Relaxed structures: YRuZn4

One point defect at a time was put into YRuZn4: Y-on-Zn antisite; Y vacancy. The perfect cell has 24 atoms. Its lattice was held, and the atoms relaxed.

YRuZn4 (F-43m), relaxed in SOGGA11 (VASP):
{"group": "F-43m", "cell": {"a": 7.361}, "sites": [["Ru", "4d", 0.25, 0.25, 0.75], ["Y", "4a", 0, 0, 0], ["Zn", "16e", 0.1236, 0.1236, 0.3764]]}

A neutral Y-on-Zn antisite in YRuZn4 (F-43m), 24-atom cell, relaxed in r2SCAN (our DFT code):
{"group": "R3m", "cell": {"a": 10.15, "c": 12.431}, "sites": [["Ru", "3a", 0, 0, 0.2498], ["Ru", "9b", 0.1669, 0.3339, 0.5846], ["Y", "3a", 0, 0, 0.0039], ["Y", "3a", 0, 0, 0.6239], ["Y", "9b", 0.0063, 0.5032, 0.9996], ["Zn", "9b", 0.0001, 0.5, 0.6238], ["Zn", "9b", 0.0869, 0.1739, 0.8021], ["Zn", "9b", 0.1697, 0.0848, 0.4466], ["Zn", "18c", 0.0846, 0.4161, 0.792]]}

A neutral Y-on-Zn antisite in YRuZn4 (F-43m), 24-atom cell, relaxed in PBEsol (our DFT code):
{"group": "R3m", "cell": {"a": 10.08, "c": 12.345}, "sites": [["Ru", "3a", 0, 0, 0.2499], ["Ru", "9b", 0.1669, 0.3337, 0.5848], ["Y", "3a", 0, 0, 0.0041], ["Y", "3a", 0, 0, 0.6238], ["Y", "9b", 0.0056, 0.5028, 0.9995], ["Zn", "9b", 0.0865, 0.173, 0.8021], ["Zn", "9b", 0.1667, 0.3334, 0.9572], ["Zn", "9b", 0.1693, 0.0846, 0.4466], ["Zn", "18c", 0.0844, 0.416, 0.792]]}

A neutral Y-on-Zn antisite in YRuZn4 (F-43m), 24-atom cell, relaxed in SOGGA11 (VASP):
{"group": "R3m", "cell": {"a": 10.411, "c": 12.75}, "sites": [["Ru", "3a", 0, 0, 0.2493], ["Ru", "9b", 0.0078, 0.5039, 0.2554], ["Y", "3a", 0, 0, 0.0039], ["Y", "3a", 0, 0, 0.6217], ["Y", "9b", 0.0065, 0.5033, 0.9996], ["Zn", "9b", 0.0007, 0.5003, 0.6235], ["Zn", "9b", 0.0863, 0.1726, 0.7999], ["Zn", "9b", 0.1686, 0.0843, 0.446], ["Zn", "18c", 0.0843, 0.4162, 0.792]]}

A neutral Y vacancy in YRuZn4 (F-43m), 24-atom cell, relaxed in r2SCAN (our DFT code):
{"group": "P-43m", "cell": {"a": 7.177}, "sites": [["Ru", "4e", 0.2598, 0.2598, 0.7402], ["Y", "3c", 0, 0.5, 0.5], ["Zn", "4e", 0.3753, 0.3753, 0.3753], ["Zn", "12i", 0.1189, 0.1189, 0.3668]]}

A neutral Y vacancy in YRuZn4 (F-43m), 24-atom cell, relaxed in PBEsol (our DFT code):
{"group": "P-43m", "cell": {"a": 7.127}, "sites": [["Ru", "4e", 0.2598, 0.2598, 0.7402], ["Y", "3c", 0, 0.5, 0.5], ["Zn", "4e", 0.3752, 0.3752, 0.3752], ["Zn", "12i", 0.119, 0.119, 0.3668]]}

A neutral Y vacancy in YRuZn4 (F-43m), 24-atom cell, relaxed in SOGGA11 (VASP):
{"group": "P-43m", "cell": {"a": 7.361}, "sites": [["Ru", "4e", 0.2631, 0.2631, 0.7369], ["Y", "3c", 0, 0.5, 0.5], ["Zn", "4e", 0.3753, 0.3753, 0.3753], ["Zn", "12i", 0.1189, 0.1189, 0.3666]]}
